Relaxed structures: In3Ga2P2Sb3

In In3Ga2P2Sb3, every Sb atom was replaced by As or Bi. Each began in the structure of In3Ga2P2Sb3, and the atoms and the lattice relaxed within its symmetry.

In3Ga2P2Sb3 (R3m), relaxed in PBEsol (VASP):
{"group": "R3m", "cell": {"a": 4.309, "c": 53.201}, "sites": [["Ga", "3a", 0, 0, 0.6014], ["Ga", "3a", 0, 0, 0.794], ["In", "3a", 0, 0, 0.0058], ["In", "3a", 0, 0, 0.1986], ["In", "3a", 0, 0, 0.4014], ["P", "3a", 0, 0, 0.0534], ["P", "3a", 0, 0, 0.4495], ["Sb", "3a", 0, 0, 0.2513], ["Sb", "3a", 0, 0, 0.6508], ["Sb", "3a", 0, 0, 0.8439]]}

In3Ga2P2As3 (R3m), relaxed in r2SCAN (VASP):
{"group": "R3m", "cell": {"a": 4.135, "c": 50.895}, "sites": [["As", "3a", 0, 0, 0.2515], ["As", "3a", 0, 0, 0.6481], ["As", "3a", 0, 0, 0.8469], ["Ga", "3a", 0, 0, 0.6], ["Ga", "3a", 0, 0, 0.7988], ["In", "3a", 0, 0, 0.0008], ["In", "3a", 0, 0, 0.1996], ["In", "3a", 0, 0, 0.4015], ["P", "3a", 0, 0, 0.0509], ["P", "3a", 0, 0, 0.4519]]}

In3Ga2P2Bi3 (R3m), relaxed in PBEsol (VASP):
{"group": "R3m", "cell": {"a": 4.368, "c": 54.879}, "sites": [["Bi", "3a", 0, 0, 0.251], ["Bi", "3a", 0, 0, 0.6518], ["Bi", "3a", 0, 0, 0.8418], ["Ga", "3a", 0, 0, 0.6022], ["Ga", "3a", 0, 0, 0.7912], ["In", "3a", 0, 0, 0.0086], ["In", "3a", 0, 0, 0.1983], ["In", "3a", 0, 0, 0.4018], ["P", "3a", 0, 0, 0.0547], ["P", "3a", 0, 0, 0.4485]]}

In3Ga2P2Bi3 (R3m), held on the lattice of In3Ga2P2Sb3, relaxed in r2SCAN (VASP):
{"group": "R3m", "cell": {"a": 4.332, "c": 53.407}, "sites": [["Bi", "3a", 0, 0, 0.158], ["Bi", "3a", 0, 0, 0.3482], ["Bi", "3a", 0, 0, 0.7488], ["Ga", "3a", 0, 0, 0.2086], ["Ga", "3a", 0, 0, 0.3981], ["In", "3a", 0, 0, 0.5983], ["In", "3a", 0, 0, 0.8019], ["In", "3a", 0, 0, 0.9918], ["P", "3a", 0, 0, 0.551], ["P", "3a", 0, 0, 0.9451]]}

In3Ga2P2Bi3 (R3m), held on the lattice of In3Ga2P2Sb3, relaxed in PBEsol (VASP):
{"group": "R3m", "cell": {"a": 4.311, "c": 53.174}, "sites": [["Bi", "3a", 0, 0, 0.1584], ["Bi", "3a", 0, 0, 0.3482], ["Bi", "3a", 0, 0, 0.7489], ["Ga", "3a", 0, 0, 0.2092], ["Ga", "3a", 0, 0, 0.3981], ["In", "3a", 0, 0, 0.5982], ["In", "3a", 0, 0, 0.8019], ["In", "3a", 0, 0, 0.9914], ["P", "3a", 0, 0, 0.5508], ["P", "3a", 0, 0, 0.9447]]}
